Relaxed structures: ZnSnO3

Shear strain was applied to ZnSnO3 between [100] and [010]. The strain is the decrease of the right angle between them, in hundredths of a radian. Indices refer to the conventional cell of the ordered crystal (C2/m). Only the atoms relaxed in the strained cells.

ZnSnO3 (C2/m), +0.75% shear strain between [100] and [010], relaxed in PBE (VASP):
{"group": "P-1", "cell": {"a": 3.276, "b": 6.175, "c": 6.712, "alpha": 103.75, "beta": 103.7, "gamma": 90.11}, "sites": [["O", "2i", 0.1649, 0.1077, 0.3326], ["O", "2i", 0.1766, 0.5578, 0.351], ["O", "2i", 0.4981, 0.2575, 0.9945], ["Sn", "2i", 0.3451, 0.693, 0.6902], ["Zn", "2i", 0.0817, 0.787, 0.1694]]}

ZnSnO3 (C2/m), +1.5% shear strain between [100] and [010], relaxed in PBE (VASP):
{"group": "P-1", "cell": {"a": 3.276, "b": 6.175, "c": 6.7, "alpha": 103.75, "beta": 103.29, "gamma": 90.21}, "sites": [["O", "2i", 0.1634, 0.1077, 0.3326], ["O", "2i", 0.1777, 0.5578, 0.351], ["O", "2i", 0.499, 0.2575, 0.9945], ["Sn", "2i", 0.3453, 0.693, 0.6902], ["Zn", "2i", 0.0788, 0.787, 0.1694]]}

ZnSnO3 (C2/m), +2.25% shear strain between [100] and [010], relaxed in PBE (VASP):
{"group": "P-1", "cell": {"a": 3.277, "b": 6.175, "c": 6.688, "alpha": 103.75, "beta": 102.89, "gamma": 90.32}, "sites": [["O", "2i", 0.1617, 0.1077, 0.3326], ["O", "2i", 0.1789, 0.5578, 0.351], ["O", "2i", 0.5, 0.7425, 0.0055], ["Sn", "2i", 0.3455, 0.693, 0.6902], ["Zn", "2i", 0.0757, 0.787, 0.1695]]}
